Relaxed structures: TaMoS3Se

Superlattices of TaMoS3Se and TaSnS3Se were built with (001) interfaces. Each has n planes of Mo and then n of Sn, and n was varied. Indices refer to the conventional cell of the ordered crystal (Pmc21). Each stands free: its atoms and lattice relaxed, so the two kinds of layer share one in-plane lattice. The two pure crystals are given unstrained, in the same structure.

TaMoS3Se (Pmc21), relaxed in r2SCAN+rVV10 (VASP):
{"group": "Pmc2_1", "cell": {"a": 3.294, "b": 5.711, "c": 12.493}, "sites": [["Mo", "2b", 0.5, 0.1634, 0.2521], ["S", "2a", 0, 0.3324, 0.3716], ["S", "2b", 0.5, 0.1613, 0.8772], ["S", "2b", 0.5, 0.1625, 0.6285], ["Se", "2a", 0, 0.3317, 0.1176], ["Ta", "2a", 0, 0.3238, 0.7531]]}

TaMoS3Se (Pmc21), relaxed in rev-vdW-DF2 (VASP):
{"group": "Pmc2_1", "cell": {"a": 3.284, "b": 5.694, "c": 12.404}, "sites": [["Mo", "2b", 0.5, 0.1637, 0.2523], ["S", "2a", 0, 0.3313, 0.374], ["S", "2b", 0.5, 0.1616, 0.879], ["S", "2b", 0.5, 0.1627, 0.6265], ["Se", "2a", 0, 0.3306, 0.115], ["Ta", "2a", 0, 0.3259, 0.7532]]}

Ta2SnMoS6Se2 (Pm), 1 + 1 superlattice, unstable to distortion according to a learned potential, relaxed in rev-vdW-DF2 (VASP):
{"group": "Pm", "cell": {"a": 5.963, "b": 3.376, "c": 12.386, "beta": 90.6}, "sites": [["Mo", "1b", 0.1636, 0.5, 0.2473], ["S", "1a", 0.3315, 0, 0.1302], ["S", "1a", 0.6449, 0, 0.622], ["S", "1b", 0.179, 0.5, 0.6147], ["S", "1b", 0.197, 0.5, 0.8736], ["S", "1b", 0.8383, 0.5, 0.1233], ["S", "1b", 0.8426, 0.5, 0.3703], ["Se", "1a", 0.336, 0, 0.3811], ["Se", "1a", 0.6262, 0, 0.8963], ["Sn", "1b", 0.8381, 0.5, 0.7552], ["Ta", "1a", 0.3261, 0, 0.7395], ["Ta", "1a", 0.6766, 0, 0.2466]]}

Ta2SnMoS6Se2 (Pm), 2 + 2 superlattice, relaxed in r2SCAN+rVV10 (VASP):
{"group": "Pm", "cell": {"a": 5.936, "b": 3.405, "c": 25.005, "beta": 90.19}, "sites": [["Mo", "1b", 0.1615, 0.5, 0.1252], ["Mo", "1b", 0.8328, 0.5, 0.3722], ["S", "1a", 0.3309, 0, 0.0675], ["S", "1a", 0.3547, 0, 0.5594], ["S", "1a", 0.6586, 0, 0.8146], ["S", "1a", 0.661, 0, 0.3145], ["S", "1b", 0.1559, 0.5, 0.3114], ["S", "1b", 0.158, 0.5, 0.4328], ["S", "1b", 0.1835, 0.5, 0.8113], ["S", "1b", 0.199, 0.5, 0.937], ["S", "1b", 0.8099, 0.5, 0.684], ["S", "1b", 0.8205, 0.5, 0.5582], ["S", "1b", 0.8372, 0.5, 0.0641], ["S", "1b", 0.8374, 0.5, 0.1854], ["Se", "1a", 0.3312, 0, 0.1909], ["Se", "1a", 0.3601, 0, 0.6927], ["Se", "1a", 0.6379, 0, 0.948], ["Se", "1a", 0.665, 0, 0.4378], ["Sn", "1b", 0.166, 0.5, 0.6238], ["Sn", "1b", 0.8385, 0.5, 0.881], ["Ta", "1a", 0.3186, 0, 0.3719], ["Ta", "1a", 0.3335, 0, 0.8718], ["Ta", "1a", 0.6729, 0, 0.6199], ["Ta", "1a", 0.6754, 0, 0.1247]]}

Ta2SnMoS6Se2 (Pm), 2 + 2 superlattice, relaxed in rev-vdW-DF2 (VASP):
{"group": "Pm", "cell": {"a": 5.971, "b": 3.374, "c": 24.87, "beta": 90.08}, "sites": [["Mo", "1b", 0.1586, 0.5, 0.1255], ["Mo", "1b", 0.8301, 0.5, 0.372], ["S", "1a", 0.3285, 0, 0.0671], ["S", "1a", 0.3587, 0, 0.5584], ["S", "1a", 0.6583, 0, 0.3136], ["S", "1a", 0.6589, 0, 0.8143], ["S", "1b", 0.1528, 0.5, 0.3105], ["S", "1b", 0.1536, 0.5, 0.4335], ["S", "1b", 0.1885, 0.5, 0.8095], ["S", "1b", 0.2062, 0.5, 0.9385], ["S", "1b", 0.8098, 0.5, 0.6844], ["S", "1b", 0.8197, 0.5, 0.5553], ["S", "1b", 0.8351, 0.5, 0.1865], ["S", "1b", 0.8359, 0.5, 0.0635], ["Se", "1a", 0.3285, 0, 0.1921], ["Se", "1a", 0.3761, 0, 0.6947], ["Se", "1a", 0.629, 0, 0.9507], ["Se", "1a", 0.6614, 0, 0.4387], ["Sn", "1b", 0.1628, 0.5, 0.6237], ["Sn", "1b", 0.8471, 0.5, 0.8813], ["Ta", "1a", 0.3167, 0, 0.3718], ["Ta", "1a", 0.3357, 0, 0.8713], ["Ta", "1a", 0.6717, 0, 0.125], ["Ta", "1a", 0.6765, 0, 0.618]]}

TaSnS3Se (Pmc21), relaxed in rev-vdW-DF2 (VASP):
{"group": "Pmc2_1", "cell": {"a": 3.363, "b": 8.158, "c": 9.991}, "sites": [["S", "2a", 0, 0.4728, 0.3877], ["S", "2b", 0.5, 0.1684, 0.9119], ["S", "2b", 0.5, 0.1818, 0.592], ["Se", "2a", 0, 0.4555, 0.1088], ["Sn", "2b", 0.5, 0.0833, 0.2449], ["Ta", "2a", 0, 0.2796, 0.7547]]}
